SrCuPt (Imma)

SrCuPt was built from SrFePt (Imma; itself made from ScIr2 by substitution) by replacing Fe by Cu.

Method
Structure relaxed by PBEsol in the program VASP. Relaxed separately: the machine-learned potential SevenNet-0.

Computing times, on virtual CPUs of a shared server
Method | k-points | One run
PBEsol (VASP) | 9×9×9 | 3.2 min on 2 CPUs
SevenNet-0 | n/a | under 1 s on 1 CPU
One run is the wall time to compute the 6-atom cell from scratch, at fixed geometry with those k-points, plus any analysis of its bands, orbitals and charges, which differs between methods.

The density of states is a broadened average over interpolated bands, and can be 20% or more from the value at the Fermi level itself.

Properties
Property | PBEsol | SevenNet-0
Formation energy (eV/atom) | −0.495 | −0.523
Volume per atom (Å³) | 18.60 | 19.53
Bulk modulus (GPa) | n/a | 95
Density of states at E_F (states/eV per atom) | 0.26 | n/a

It has no band gap in PBEsol.

Stability
At 0 K, SevenNet-0 finds no imaginary vibration in a supercell of 48 atoms.

Structure
Orthorhombic, Imma (No. 74), with a = 5.266 Å, b = 5.605 Å, c = 7.564 Å
Cu 4c (1/4, 1/4, 1/4)
Sr 4e (0, 1/4, 0.626)
Pt 4a (0, 0, 0)